Relaxed structures: Ba2MgAl2As4

One point defect at a time was put into Ba2MgAl2As4: Al vacancy; As vacancy (3-fold site); O interstitial. The perfect cell has 36 atoms. Its lattice was held, and the atoms relaxed.

A neutral Al vacancy in Ba2MgAl2As4 (C2/m), 36-atom cell, relaxed in r2SCAN:
35
Lattice="5.5096 2.0294 7.1789 -7.949 6.0883 0.0087 -2.4395 -8.1178 7.1876" pbc="T T T"
As -0.958 2.084 1.606
Ba -3.09 0.032 3.217
Ba -3.266 4.012 3.251
Ba 0.558 -0.055 3.894
Ba -7.327 2.058 3.949
As -9.417 -0.012 5.515
As -1.596 2.024 5.48
As -1.727 -2.026 5.722
As -5.285 0.161 5.801
As 2.543 1.912 5.844
As -5.44 4.124 5.84
Mg -2.747 -4.186 6.941
Al -7.422 -3.968 6.966
Mg -2.789 0.074 6.98
Al 0.274 1.976 7.038
Al 0.25 -2.013 7.109
Al -7.474 -0.04 7.072
Mg -2.277 4.045 7.184
Al 2.716 4 7.18
Mg -10.139 -1.957 7.32
Al 2.784 -0.022 7.31
Al -5.167 2.103 7.254
As 0.418 4.064 8.415
As 0.548 -4.042 8.494
As -7.658 -2.038 8.527
As 0.531 0.006 8.551
As 4.713 -0.018 8.745
As -3.261 1.999 8.806
As -3.431 -2.013 10.046
Ba 2.471 -2.034 10.421
Ba -5.631 0.095 10.503
Ba -1.62 -4.273 11.035
Ba -1.516 0.137 11.177
As -3.907 -2.018 12.531
As 0.233 -2.162 12.911

A neutral Al vacancy in Ba2MgAl2As4 (C2/m), 36-atom cell, relaxed in PBEsol:
35
Lattice="5.4135 2.0198 7.1016 -7.8059 6.0594 0.0051 -2.3924 -8.0792 7.1067" pbc="T T T"
As -0.867 2.046 1.65
Ba -3.169 4.01 3.129
Ba -3.049 0.029 3.176
Ba 0.562 -0.047 3.88
Ba -7.178 2.046 3.943
As -9.339 -0.001 5.428
As -1.654 1.989 5.414
As -1.679 -2.011 5.571
As -5.262 4.105 5.75
As -5.168 0.119 5.769
As 2.548 1.907 5.767
Mg -2.622 -4.076 6.99
Al 0.269 -1.998 7.002
Al -7.385 -0.043 6.986
Al 0.245 1.97 6.956
Mg -2.309 4.066 7.036
Mg -2.685 -0.031 7.052
Al 2.709 3.992 7.122
Mg -10.025 -1.99 7.184
Al -5.045 2.087 7.185
Al 2.729 -0.02 7.257
As 0.394 4.05 8.329
As 0.489 -4.018 8.415
As -7.558 -2.041 8.439
As 0.462 0.002 8.478
As 4.658 -0.022 8.696
As -3.136 2.023 8.755
As -3.286 -2.004 9.729
Ba 2.411 -2.027 10.315
Ba -5.512 0.065 10.284
Ba -1.602 -4.222 11.002
Ba -1.516 0.131 11.105
As -3.845 -2.007 12.26
As 0.275 -2.106 12.802
Al -1.906 -1.933 13.969

A neutral Al vacancy in Ba2MgAl2As4 (C2/m), 36-atom cell, relaxed in r2SCAN+D3(BJ)-ATM:
35
Lattice="5.4639 2.0208 7.1525 -7.882 6.0625 0.0079 -2.4181 -8.0833 7.1603" pbc="T T T"
As -0.931 2.068 1.611
Ba -3.068 0.031 3.212
Ba -3.233 3.996 3.221
Ba 0.559 -0.052 3.88
Ba -7.26 2.049 3.936
As -9.362 -0.008 5.494
As -1.601 2.01 5.461
As -1.708 -2.015 5.683
As -5.234 0.146 5.793
As 2.537 1.905 5.822
As -5.372 4.105 5.815
Mg -2.709 -4.142 6.948
Al -7.368 -3.951 6.935
Al -7.423 -0.042 7.046
Mg -2.752 0.052 6.987
Al 0.266 1.968 7.012
Al 0.253 -2.003 7.078
Mg -2.276 4.04 7.137
Al -5.117 2.091 7.232
Al 2.703 3.986 7.159
Mg -10.072 -1.961 7.275
Al 2.761 -0.022 7.289
As 0.408 4.048 8.383
As 0.529 -4.023 8.466
As -7.6 -2.033 8.495
As 0.513 0.005 8.522
As 4.682 -0.019 8.72
As -3.217 1.999 8.782
As -3.381 -2.005 9.947
Ba 2.446 -2.027 10.392
Ba -5.584 0.087 10.441
Ba -1.607 -4.252 11.012
Ba -1.509 0.14 11.141
As -3.876 -2.011 12.449
As 0.243 -2.138 12.876

A neutral As vacancy (3-fold site) in Ba2MgAl2As4 (C2/m), 36-atom cell, relaxed in r2SCAN:
35
Lattice="5.5096 2.0294 7.1789 -7.949 6.0883 0.0087 -2.4395 -8.1178 7.1876" pbc="T T T"
Al -2.757 2.034 0.09
As -5.009 2.026 1.361
As -0.914 2.025 1.646
Ba -3.057 -0.016 3.272
Ba -3.047 3.987 3.351
Ba 0.544 0 3.914
Ba -7.316 2.002 3.937
As -1.506 2.028 5.522
As -1.555 -2.03 5.553
As -9.387 -0.031 5.595
As -5.295 0.013 5.777
As 2.594 2.009 5.816
As -5.388 4.075 5.82
Al -7.51 -3.992 7.136
Mg -2.623 -4.035 7.121
Al 0.291 -2.031 7.083
Mg -2.671 -0.051 7.112
Al 0.311 2.001 7.089
Mg 5.374 2.033 7.103
Al -7.532 -0.043 7.16
Mg -2.268 4.084 7.235
Al 2.799 -0.022 7.305
Al -5.17 2.048 7.287
Al -5.503 -2.038 7.357
As 0.54 -0.015 8.54
As 0.537 -4.045 8.554
As 4.662 0.01 8.837
As -3.309 2.036 8.823
As -3.589 -2.041 8.853
Ba 2.51 -2.021 10.46
Ba -5.448 0.083 10.511
Ba -1.785 0.001 11.037
Ba -1.809 -4.022 11.053
As -3.857 -1.982 12.753
As 0.234 -2.05 12.93

A neutral As vacancy (3-fold site) in Ba2MgAl2As4 (C2/m), 36-atom cell, relaxed in PBEsol:
35
Lattice="5.4135 2.0198 7.1016 -7.8059 6.0594 0.0051 -2.3924 -8.0792 7.1067" pbc="T T T"
Al -2.696 2.036 0.108
As -4.95 2.057 1.375
As -0.853 2.014 1.678
Ba -3.008 -0.013 3.206
Ba -2.992 3.983 3.272
Ba 0.55 0.002 3.906
Ba -7.179 1.995 3.905
As -1.543 -2.027 5.433
As -1.529 2.026 5.428
As -9.27 -0.044 5.486
As -5.183 0.007 5.696
As 2.554 2.013 5.741
As -5.246 4.05 5.738
Al 0.288 -2.036 6.992
Al 0.278 2.019 7.021
Mg 5.266 2.021 7.039
Mg -2.475 -4.03 7.074
Al -7.415 -3.922 7.058
Al -7.419 -0.09 7.053
Mg -2.519 -0.041 7.061
Mg -2.302 4.071 7.133
Al -5.292 -2.035 7.219
Al 2.744 -0.014 7.226
Al -5.066 2.021 7.207
As 0.477 -4.064 8.462
As 0.479 -0.017 8.464
As -3.438 -2.03 8.784
As 4.596 0.016 8.785
As -3.222 2.021 8.771
Ba 2.448 -2.018 10.309
Ba -5.364 0.067 10.367
Ba -1.749 0.001 10.947
Ba -1.77 -4.005 10.973
As -3.837 -1.968 12.567
As 0.24 -2.045 12.779

A neutral As vacancy (3-fold site) in Ba2MgAl2As4 (C2/m), 36-atom cell, relaxed in r2SCAN+D3(BJ)-ATM:
35
Lattice="5.4639 2.0208 7.1525 -7.882 6.0625 0.0079 -2.4181 -8.0833 7.1603" pbc="T T T"
Al -2.73 2.029 0.093
As -4.975 2.018 1.361
As -0.89 2.017 1.645
Ba -3.03 -0.015 3.261
Ba -3.025 3.974 3.328
Ba 0.562 0.002 3.884
Ba -7.251 1.993 3.921
As -1.541 -2.018 5.518
As -1.503 2.016 5.493
As -9.32 -0.031 5.565
As -5.247 0.009 5.757
As 2.578 2.003 5.792
As -5.326 4.056 5.796
Al -7.46 -3.968 7.117
Mg -2.574 -4.017 7.1
Al 0.29 -2.021 7.053
Al -7.48 -0.051 7.139
Mg -2.625 -0.048 7.089
Al 0.302 1.995 7.063
Mg 5.327 2.024 7.074
Mg -2.273 4.064 7.197
Al -5.446 -2.03 7.329
Al 2.776 -0.02 7.28
Al -5.126 2.035 7.261
As 0.515 -4.028 8.525
As 0.522 -0.015 8.513
As -3.537 -2.031 8.821
As 4.63 0.011 8.81
As -3.274 2.026 8.796
Ba 2.485 -2.014 10.422
Ba -5.411 0.077 10.465
Ba -1.794 -4.004 11.019
Ba -1.77 -0.001 11.001
As -3.84 -1.975 12.699
As 0.236 -2.038 12.885

A neutral O interstitial in Ba2MgAl2As4 (C2/m), 36-atom cell, relaxed in r2SCAN:
37
Lattice="5.5096 2.0294 7.1789 -7.949 6.0883 0.0087 -2.4395 -8.1178 7.1876" pbc="T T T"
As -0.943 2.013 1.634
Ba -3.024 -0.006 3.211
Ba -3.112 4.04 3.282
Ba 0.592 -0.033 3.846
Ba -7.338 1.981 3.838
As -1.529 -2.028 5.487
As -1.618 1.977 5.53
As -5.23 -0.223 5.628
As -9.379 0.013 5.57
As 2.529 1.962 5.812
As -5.447 3.938 5.884
Al -7.436 -0.199 6.923
Al 0.254 -1.918 7.066
Mg -2.533 -0.073 7.116
Al 0.243 2.019 7.058
Al -5.145 -2.167 7.227
Mg -10.368 -2.024 7.189
Al -5.111 1.797 7.151
Mg -2.509 4.031 7.169
Mg -2.248 -4.079 7.319
Al 2.753 -0.05 7.294
Al 2.736 4.016 7.267
O -6.674 1.144 7.893
As -7.451 -2.098 8.5
As 0.487 0.063 8.535
As 0.446 4.055 8.493
As 0.119 -3.682 8.789
As -3.391 -2.057 8.847
As 4.605 -0.031 8.818
As -3.442 1.997 8.839
Ba -5.615 0.063 10.424
Ba 2.448 -1.965 10.559
Ba -1.87 -0.093 10.964
Ba -1.99 -4.14 11.189
As -4.074 -2.023 12.677
As 0.054 -2.127 12.962
Al -2.209 -2.062 14.204

A neutral O interstitial in Ba2MgAl2As4 (C2/m), 36-atom cell, relaxed in PBEsol:
37
Lattice="5.4135 2.0198 7.1016 -7.8059 6.0594 0.0051 -2.3924 -8.0792 7.1067" pbc="T T T"
Al -2.713 1.98 0.097
As -0.896 2.009 1.665
Ba -2.979 -0.007 3.139
Ba -3.055 4.022 3.218
Ba 0.587 -0.033 3.833
Ba -7.199 1.965 3.825
As -1.543 -2.025 5.379
As -1.627 1.957 5.428
As -5.12 -0.227 5.54
As -9.263 0.007 5.458
As 2.513 1.957 5.727
As -5.316 3.922 5.787
Al -7.328 -0.193 6.842
Al 0.239 -1.921 6.969
Al 0.229 2.011 6.974
Mg -2.389 -8.069 7.099
Mg -2.436 -0.073 7.067
Al -4.977 1.789 7.061
Mg -2.443 4.011 7.093
Mg -2.258 -4.068 7.199
Al -5.028 -2.149 7.155
Al 2.727 -0.051 7.21
O -6.537 1.131 7.828
As -7.333 -2.085 8.431
As 0.412 4.04 8.422
As 0.454 0.057 8.457
As 0.071 -3.659 8.702
As -3.279 -2.046 8.797
As 4.565 -0.026 8.76
As -3.327 1.991 8.779
Ba -5.517 0.074 10.281
Ba 2.403 -1.956 10.391
Ba -1.821 -0.099 10.883
Ba -1.944 -4.123 11.102
As -4.034 -2.012 12.497
As 0.095 -2.116 12.798
Al -2.176 -2.044 14.044

A neutral O interstitial in Ba2MgAl2As4 (C2/m), 36-atom cell, relaxed in r2SCAN+D3(BJ)-ATM:
37
Lattice="5.4639 2.0208 7.1525 -7.882 6.0625 0.0079 -2.4181 -8.0833 7.1603" pbc="T T T"
As -0.928 2.006 1.637
Ba -3 -0.007 3.195
Ba -3.09 4.023 3.269
Ba 0.592 -0.033 3.834
Ba -7.274 1.971 3.828
As -1.527 -2.022 5.461
As -9.317 0.011 5.54
As -1.613 1.967 5.503
As -5.182 -0.221 5.6
As 2.517 1.955 5.786
As -5.39 3.922 5.856
Al -7.381 -0.197 6.895
Al 0.249 -1.914 7.037
Al 0.239 2.011 7.031
Mg -2.494 -0.072 7.1
Al -5.054 1.79 7.119
Mg -2.481 4.014 7.143
Al -5.097 -2.154 7.2
Mg -10.283 -2.014 7.162
Al 2.717 4 7.241
Mg -2.247 -4.064 7.28
Al 2.736 -0.05 7.264
O -6.613 1.136 7.868
As -7.397 -2.087 8.472
As 0.474 0.061 8.506
As 0.434 4.038 8.466
As 0.107 -3.669 8.756
As -3.352 -2.047 8.821
As 4.577 -0.03 8.791
As -3.396 1.99 8.81
Ba -5.569 0.066 10.384
Ba 2.427 -1.958 10.509
Ba -1.85 -0.093 10.93
Ba -1.971 -4.123 11.15
As -4.049 -2.014 12.625
As 0.066 -2.118 12.91
Al -2.192 -2.052 14.152
